Relaxed structures: Sr2RuSnO6

Biaxial strain was applied to Sr2RuSnO6 in the (001) plane. Positive strain is tensile. The atoms and the rest of the lattice relaxed, so that the only stress is the imposed one.

Sr2RuSnO6 (I4/m), -1.6% biaxial strain in the (001) plane, spin-polarized, relaxed in PBEsol (VASP):
{"group": "I4/m", "cell": {"a": 5.497, "c": 8.219}, "sites": [["O", "4e", 0, 0, 0.2448], ["O", "8h", 0.1867, 0.6942, 0], ["Ru", "2a", 0, 0, 0], ["Sn", "2b", 0, 0, 0.5], ["Sr", "4d", 0, 0.5, 0.25]]}

Sr2RuSnO6 (I4/m), -0.8% biaxial strain in the (001) plane, spin-polarized, relaxed in PBEsol (VASP):
{"group": "I4/m", "cell": {"a": 5.542, "c": 8.167}, "sites": [["O", "4e", 0, 0, 0.2447], ["O", "8h", 0.1891, 0.6965, 0], ["Ru", "2a", 0, 0, 0], ["Sn", "2b", 0, 0, 0.5], ["Sr", "4d", 0, 0.5, 0.25]]}

Sr2RuSnO6 (I4/m), +0.8% biaxial strain in the (001) plane, spin-polarized, relaxed in PBEsol (VASP):
{"group": "I4/m", "cell": {"a": 5.631, "c": 8.072}, "sites": [["O", "4e", 0, 0, 0.2441], ["O", "8h", 0.1931, 0.7001, 0], ["Ru", "2a", 0, 0, 0], ["Sn", "2b", 0, 0, 0.5], ["Sr", "4d", 0, 0.5, 0.25]]}

Sr2RuSnO6 (I4/m), +1.6% biaxial strain in the (001) plane, spin-polarized, relaxed in PBEsol (VASP):
{"group": "I4/m", "cell": {"a": 5.676, "c": 8.03}, "sites": [["O", "4e", 0, 0, 0.2437], ["O", "8h", 0.1948, 0.7013, 0], ["Ru", "2a", 0, 0, 0], ["Sn", "2b", 0, 0, 0.5], ["Sr", "4d", 0, 0.5, 0.25]]}

Sr2RuSnO6 (I4/m), +1.6% biaxial strain in the (001) plane, other dimensions held, spin-polarized, relaxed in PBEsol (VASP):
{"group": "I4/m", "cell": {"a": 5.676, "c": 8.118}, "sites": [["O", "4e", 0, 0, 0.2433], ["O", "8h", 0.1934, 0.7002, 0], ["Ru", "2a", 0, 0, 0], ["Sn", "2b", 0, 0, 0.5], ["Sr", "4d", 0, 0.5, 0.25]]}
